Relaxed structures: MgGa2Se3Te

In MgGa2Se3Te, a fraction x of the Se atoms was replaced by S. Every composition used one cell of 7 atoms with 3 of these sites, and the atoms and the lattice relaxed.

MgGa2Se3Te (P1), relaxed in rMS-RPBEl (VASP):
7
Lattice="-0.1143 0.013 5.9378 6.0177 0.009 0.0092 -2.8207 5.5764 -2.9023" pbc="T T T"
Se 1.599 4.091 -1.45
Ga 3.093 2.712 -0.099
Ga 0.226 5.565 -0.029
Se 1.677 1.427 1.447
Te -1.233 3.957 1.459
Mg 3.081 5.593 3.046
Se 4.399 1.433 4.319

MgGa2Se3Te (P1), relaxed in LDA (CP2K):
7
Lattice="-0.1211 -0.0147 5.7067 5.8108 -0.0102 -0.0021 -2.736 5.4815 -2.8101" pbc="T T T"
Se 1.472 3.934 -1.506
Ga 2.96 2.64 -0.106
Ga 0.213 5.427 -0.078
Mg 0.001 0.001 0
Se 1.549 1.455 1.473
Te -1.141 3.836 1.455
Se 4.302 1.427 4.084

MgGa2Se2STe (P1), relaxed in PBEsol (our DFT code):
7
Lattice="-0.0894 -0.0022 5.7363 5.8196 0.0349 0.0305 -2.7138 5.4024 -2.8275" pbc="T T T"
Mg 3.066 5.421 -2.755
S 1.588 3.986 -1.41
Ga 2.954 2.659 -0.113
Ga 0.278 5.351 -0.092
Te -1.132 3.783 1.427
Se 1.569 1.438 1.465
Se 4.326 1.429 4.128

MgGa2Se2STe (P1), relaxed in LDA (CP2K):
7
Lattice="-0.0876 -0.012 5.6556 5.7392 0.0252 0.0306 -2.6855 5.4067 -2.7974" pbc="T T T"
Mg 3.017 5.429 -2.731
S 1.532 3.951 -1.42
Ga 2.904 2.652 -0.118
Ga 0.268 5.338 -0.104
Te -1.105 3.769 1.422
Se 1.532 1.448 1.475
Se 4.287 1.43 4.048

MgGa2SeS2Te (P1), relaxed in PBEsol (our DFT code):
7
Lattice="-0.1724 0.0002 5.6053 5.8832 0.0158 -0.0524 -2.7211 5.2859 -2.7216" pbc="T T T"
Se 1.555 3.848 -1.502
Ga 3.017 2.529 -0.116
Ga 0.223 5.263 -0.056
Mg 0.011 0.125 -0.002
S 1.67 1.365 1.347
Te -1.158 3.694 1.488
S 4.191 1.35 4.037

MgGa2SeS2Te (P1), relaxed in rMS-RPBEl (VASP):
7
Lattice="-0.1842 0.0046 5.7421 5.9933 0.0155 -0.0626 -2.7683 5.3999 -2.7797" pbc="T T T"
Se 1.628 3.981 -1.477
Ga 3.055 2.568 -0.121
Ga 0.235 5.402 -0.056
Mg 0.023 0.105 -0.006
S 1.731 1.356 1.34
Te -1.218 3.817 1.458
S 4.223 1.345 4.182

MgGa2SeS2Te (P1), relaxed in LDA (CP2K):
7
Lattice="-0.1697 -0.0006 5.55 5.8198 0.0093 -0.051 -2.698 5.259 -2.6962" pbc="T T T"
Se 1.505 3.805 -1.504
Ga 2.976 2.514 -0.117
Ga 0.215 5.243 -0.058
Mg 0.022 0.094 -0.006
S 1.636 1.384 1.362
Te -1.127 3.657 1.48
S 4.159 1.36 3.984

MgGa2S3Te (P1), relaxed in PBEsol (our DFT code):
7
Lattice="-0.1519 0.0147 5.5571 5.8052 0.0562 -0.0333 -2.6557 5.2175 -2.6926" pbc="T T T"
S 1.621 3.895 -1.402
Ga 2.966 2.553 -0.125
Ga 0.277 5.202 -0.067
Mg -0.025 0.085 0.028
S 1.64 1.366 1.33
Te -1.105 3.634 1.466
S 4.158 1.374 3.999

MgGa2S3Te (P1), relaxed in rMS-RPBEl (VASP):
7
Lattice="-0.159 0.0349 5.7412 5.9091 0.06 -0.0388 -2.6982 5.2788 -2.7606" pbc="T T T"
S 1.684 3.994 -1.363
Ga 3.024 2.578 -0.142
Mg -0.022 0.066 0.039
Ga 0.283 5.299 -0.035
S 1.712 1.349 1.324
Te -1.171 3.723 1.464
S 4.198 1.377 4.175

MgGa2S3Te (P1), relaxed in LDA (CP2K):
7
Lattice="-0.1526 0.0098 5.4884 5.7356 0.0478 -0.0355 -2.63 5.2032 -2.6628" pbc="T T T"
S 1.565 3.853 -1.407
Ga 2.919 2.543 -0.125
Ga 0.268 5.186 -0.073
Mg -0.011 0.066 0.013
S 1.604 1.384 1.345
Te -1.072 3.605 1.461
S 4.117 1.384 3.931
